Trigonal Ca3La2 from first principles

The starting structure is a calculated one from the Alexandria database (agm003288086).

Structure relaxed by r2SCAN in our DFT code. Also run on that structure: the hybrid HSE06 (our DFT code). Relaxed separately: PBEsol (our DFT code) and the machine-learned potential PET-MAD-S 1.6.

Computing times, on virtual CPUs of a shared AMD EPYC server
Method | k-points | One run
r2SCAN (our DFT code) | 10×10×10 | 92 s on 1 CPU
r2SCAN (VASP) | 10×10×10 | not given
PBEsol (our DFT code) | 10×10×10 | 68 s on 1 CPU
r2SCAN+SOC (our DFT code) | 10×10×10 | 2.4 min on 2 CPUs
HSE06 (our DFT code) | 10×10×10 | 42 s on 16 CPUs
HISS (our DFT code) | 10×10×10 | 39 s on 16 CPUs
PET-MAD-S 1.6 | n/a | under 1 s on 1 CPU
One run is the wall time to compute the 5-atom cell from scratch, at fixed geometry with those k-points, plus any analysis of its bands, orbitals and charges, which differs between methods.

HSE06 tends to make a metal's bands too wide and its moments too large, so a GGA is often nearer to measurement. The density of states is a broadened average over interpolated bands, and can be 20% or more from the value at the Fermi level itself.

The crystal is trigonal, R-3m (No. 166, hexagonal axes), with a = 3.842 Å, c = 47.997 Å. Its sites are Ca 3a (0, 0, 0), 6c (0, 0, 0.4011); La 6c (0, 0, 0.1970).

At 0 K, PBEsol finds no imaginary vibration at the zone centre, though PET-MAD-S 1.6 finds a vibration that is very soft or unstable.

Formation energy (eV/atom): r2SCAN gives 0.018, PBEsol gives 0.028, PET-MAD-S 1.6 gives 0.011
Volume per atom (Å³): r2SCAN gives 40.91, PBEsol gives 37.93, PET-MAD-S 1.6 gives 40.16
Bulk modulus (GPa): PBEsol gives 22
Density of states at E_F (states/eV per atom): r2SCAN gives 1.22, HSE06 gives 0.93, PBEsol gives 1.38
Shear modulus (GPa): PBEsol gives 10
Debye temperature from elasticity (K): PBEsol gives 170
Highest phonon at Γ (cm⁻¹): PBEsol gives 147, PET-MAD-S 1.6 gives 158

It has no band gap in r2SCAN. It has none in HSE06 or HISS either.